Tetragonal Pb3SnTi2O9 from first principles

Pb3SnTi2O9 was built from Pb3ZrTi2O9 (P4/mmm; itself made from PbTiO3 by substitution) by replacing Zr by Sn.

Quantum ESPRESSO relaxed the cell in PBEsol, with PseudoDojo 0.4.1 norm-conserving PBEsol pseudopotentials, cutoffs of 80 Ry for the orbitals and 320 Ry for the density, and Gaussian smearing of 0.02 eV. That geometry also served for the hybrid PBEsol0 (our DFT code).

Computing times, on virtual CPUs of a shared Intel Xeon (Granite Rapids) server
Method | k-points | One run
PBEsol (Quantum ESPRESSO) | 6×6×2 | 3.4 min on 8 CPUs
LAK (VASP) | 6×6×2 | not given
PBEsol0 (our DFT code) | 4×4×1 | not given
One run is the wall time to compute the 15-atom cell from scratch, at fixed geometry with those k-points, plus any analysis of its bands, orbitals and charges, which differs between methods.

A machine-learned potential finds that this structure, once disturbed, distorts and gains at least 38 meV per atom. The PBEsol0 k-mesh misses a band edge, which was reached by a step of 0.60 eV along the PBEsol bands. Spin-orbit coupling is left out of the properties listed below, though the crystal holds Pb.

The crystal is tetragonal (P4/mmm). Its primitive cell in fractional coordinates:
a, b, c = 3.982, 3.982, 11.874 Å; α, β, γ = 90°, 90°, 90°
O 0.5 0 0.1627
O 0.5 0.5 0
O 0 0.5 0.1627
O 0.5 0 0.5
O 0.5 0.5 0.3247
O 0 0.5 0.5
O 0.5 0 0.8373
O 0.5 0.5 0.6753
O 0 0.5 0.8373
Ti 0.5 0.5 0.1633
Ti 0.5 0.5 0.8367
Sn 0.5 0.5 0.5
Pb 0 0 0
Pb 0 0 0.324
Pb 0 0 0.676

Band gap (eV): PBEsol gives 1.76, PBEsol0 gives 3.64
Formation energy (eV/atom): PBEsol gives −2.042
Volume per atom (Å³): PBEsol gives 12.55

In PBEsol the gap is direct; the valence edge is mainly O p and Pb s; the conduction edge is mainly Ti d.

At 0 K, PBE+U in our DFT code finds it unstable, with imaginary vibration at the zone centre (down to 144i cm⁻¹).